Relaxed structures: BaSrO2

Films of BaSrO2 with (11-20) faces were cut to different thicknesses. Each has the bulk's composition, and bare surfaces. Indices refer to the conventional cell of the ordered crystal (R-3m). On the cubic axes of the simpler crystal in which Sr and Ba aren't told apart, (11-20) is of the type {110}. The in-plane lattice was held at the bulk's, and all atoms relaxed.

BaSrO2 (R-3m), relaxed in PBE:
{"group": "R-3m", "cell": {"a": 3.802, "c": 18.715}, "sites": [["Ba", "3a", 0, 0, 0], ["O", "6c", 0, 0, 0.2452], ["Sr", "3b", 0, 0, 0.5]]}

The (11-20) surface of BaSrO2 (R-3m), 3.8 Å film, relaxed in PBE:
8
Lattice="6.6132 0.0012 0 -2.1866 6.211 0 0 0 14.9108" pbc="T T F"
Ba -1.093 3.106 6.476
Sr 3.307 0.001 6.739
O 1.174 1.448 6.926
O 3.253 4.765 6.926
O 4.346 1.659 7.985
O 0.081 4.553 7.985
Sr 2.213 3.106 8.172
Ba 0 0 8.435

The (11-20) surface of BaSrO2 (R-3m), 5.7 Å film, relaxed in PBE:
12
Lattice="6.6132 0.0012 0 -2.1866 6.211 0 0 0 16.8215" pbc="T T F"
Ba -1.093 3.106 6.52
Sr 3.307 0.001 6.705
O 1.302 1.485 6.7
O 3.124 4.727 6.7
Ba 0 0 8.411
O 4.41 1.653 8.411
Sr 2.213 3.106 8.411
O 0.017 4.559 8.411
Sr 3.307 0.001 10.117
O 1.302 1.485 10.122
O 3.124 4.727 10.122
Ba -1.093 3.106 10.302

The (11-20) surface of BaSrO2 (R-3m), 7.6 Å film, relaxed in PBE:
16
Lattice="6.6132 0.0012 0 -2.1866 6.211 0 0 0 18.7323" pbc="T T F"
Ba -1.093 3.106 6.426
Sr 3.307 0.001 6.675
O 1.21 1.508 6.795
O 3.216 4.705 6.795
O 4.363 1.622 8.067
O 0.063 4.59 8.067
Sr 2.213 3.106 8.218
Ba 0 0 8.363
Ba -1.093 3.106 10.37
Sr 3.307 0.001 10.514
O 1.157 1.485 10.665
O 3.27 4.728 10.665
O 4.31 1.599 11.938
O 0.117 4.613 11.938
Sr 2.213 3.106 12.058
Ba 0 0 12.306

The (11-20) surface of BaSrO2 (R-3m), 9.6 Å film, relaxed in PBE:
20
Lattice="6.6132 0.0012 0 -2.1866 6.211 0 0 0 20.643" pbc="T T F"
Ba -1.093 3.106 6.496
Sr 3.307 0.001 6.732
O 1.223 1.519 6.754
O 3.204 4.693 6.754
O 4.372 1.592 8.271
O 0.055 4.62 8.271
Ba 0 0 8.351
Sr 2.213 3.106 8.355
Sr 3.307 0.001 10.322
O 1.279 1.57 10.322
Ba -1.093 3.106 10.322
O 3.148 4.642 10.322
Ba 0 0 12.292
Sr 2.213 3.106 12.288
O 4.372 1.592 12.372
O 0.055 4.62 12.372
Sr 3.307 0.001 13.911
O 1.223 1.519 13.889
O 3.204 4.693 13.889
Ba -1.093 3.106 14.147
